Relaxed structures: LiNiO2

In LiNiO2, every Ni atom was replaced by Al, Mn or Co. Each began in the structure of LiNiO2, and the atoms and the lattice relaxed within its symmetry.

LiMnO2 (R-3m), spin-polarized, not the ground state, unstable to distortion according to a learned potential, relaxed in PBE (VASP):
{"group": "R-3m", "cell": {"a": 2.981, "c": 14.551}, "sites": [["Li", "3a", 0, 0, 0], ["Mn", "3b", 0, 0, 0.5], ["O", "6c", 0, 0, 0.2421]]}

LiAlO2 (R-3m), held on the lattice of LiNiO2, relaxed in PBE (VASP):
{"group": "R-3m", "cell": {"a": 2.895, "c": 14.195}, "sites": [["Al", "3b", 0, 0, 0.5], ["Li", "3a", 0, 0, 0], ["O", "6c", 0, 0, 0.2381]]}
